Relaxed structures: LuCuZnAs2

One point defect at a time was put into LuCuZnAs2: Zn vacancy; Cu interstitial. The perfect cell has 30 atoms. Its lattice was held, and the atoms relaxed.

LuCuZnAs2 (P3m1), relaxed in r2SCAN (VASP):
{"group": "P3m1", "cell": {"a": 4.053, "c": 6.645}, "sites": [["As", "1a", 0, 0, 0.2471], ["As", "1b", "1/3", "2/3", 0.7537], ["Cu", "1b", "1/3", "2/3", 0.3636], ["Lu", "1c", "2/3", "1/3", 0.0167], ["Zn", "1a", 0, 0, 0.6189]]}

LuCuZnAs2 (P3m1), relaxed in PBEsol (VASP):
{"group": "P3m1", "cell": {"a": 4.026, "c": 6.569}, "sites": [["As", "1a", 0, 0, 0.2466], ["As", "1b", "1/3", "2/3", 0.7544], ["Cu", "1b", "1/3", "2/3", 0.3616], ["Lu", "1c", "2/3", "1/3", 0.0158], ["Zn", "1a", 0, 0, 0.6215]]}

A neutral Zn vacancy in LuCuZnAs2 (P3m1), 30-atom cell, relaxed in r2SCAN (VASP):
{"group": "P31m", "cell": {"a": 7.021, "c": 13.291}, "sites": [["As", "1a", 0, 0, 0.3671], ["As", "1a", 0, 0, 0.877], ["As", "2b", "1/3", "2/3", 0.3731], ["As", "2b", "1/3", "2/3", 0.8776], ["As", "3c", 0, 0.6653, 0.6227], ["As", "3c", 0, 0.6732, 0.1261], ["Cu", "3c", 0, 0.6668, 0.821], ["Cu", "3c", 0, 0.6706, 0.3153], ["Lu", "3c", 0, 0.3267, 0.4886], ["Lu", "3c", 0, 0.3322, 0.0012], ["Zn", "1a", 0, 0, 0.691], ["Zn", "2b", "1/3", "2/3", 0.1839], ["Zn", "2b", "1/3", "2/3", 0.6909]]}

A neutral Zn vacancy in LuCuZnAs2 (P3m1), 30-atom cell, relaxed in PBEsol (VASP):
{"group": "P31m", "cell": {"a": 6.974, "c": 13.138}, "sites": [["As", "1a", 0, 0, 0.1216], ["As", "1a", 0, 0, 0.6343], ["As", "2b", "1/3", "2/3", 0.1215], ["As", "2b", "1/3", "2/3", 0.6272], ["As", "3c", 0, 0.3188, 0.8722], ["As", "3c", 0, 0.3348, 0.3779], ["Cu", "3c", 0, 0.3311, 0.6826], ["Cu", "3c", 0, 0.3331, 0.1794], ["Lu", "3c", 0, 0.6657, 0.9993], ["Lu", "3c", 0, 0.6731, 0.5115], ["Zn", "1a", 0, 0, 0.3097], ["Zn", "2b", "1/3", "2/3", 0.3097], ["Zn", "2b", "1/3", "2/3", 0.8192]]}

A neutral Cu interstitial in LuCuZnAs2 (P3m1), 30-atom cell, relaxed in r2SCAN (VASP):
{"group": "P31m", "cell": {"a": 7.021, "c": 13.291}, "sites": [["As", "3c", 0, 0.3247, 0.1221], ["As", "3c", 0, 0.3321, 0.6238], ["As", "3c", 0, 0.6625, 0.3764], ["As", "3c", 0, 0.6649, 0.8756], ["Cu", "1a", 0, 0, 0.2393], ["Cu", "3c", 0, 0.3304, 0.3235], ["Cu", "3c", 0, 0.3322, 0.8202], ["Lu", "1a", 0, 0, 0.4929], ["Lu", "1a", 0, 0, 0.9875], ["Lu", "2b", "1/3", "2/3", 0.4954], ["Lu", "2b", "1/3", "2/3", 0.992], ["Zn", "3c", 0, 0.6467, 0.1882], ["Zn", "3c", 0, 0.6657, 0.6901]]}

A neutral Cu interstitial in LuCuZnAs2 (P3m1), 30-atom cell, relaxed in PBEsol (VASP):
{"group": "P31m", "cell": {"a": 6.974, "c": 13.138}, "sites": [["As", "3c", 0, 0.3359, 0.124], ["As", "3c", 0, 0.3375, 0.6227], ["As", "3c", 0, 0.6685, 0.3765], ["As", "3c", 0, 0.6777, 0.8784], ["Cu", "1a", 0, 0, 0.7623], ["Cu", "3c", 0, 0.6684, 0.1797], ["Cu", "3c", 0, 0.6693, 0.6762], ["Lu", "1a", 0, 0, 0.0133], ["Lu", "1a", 0, 0, 0.5071], ["Lu", "2b", "1/3", "2/3", 0.0068], ["Lu", "2b", "1/3", "2/3", 0.5038], ["Zn", "3c", 0, 0.335, 0.3111], ["Zn", "3c", 0, 0.3555, 0.8119]]}
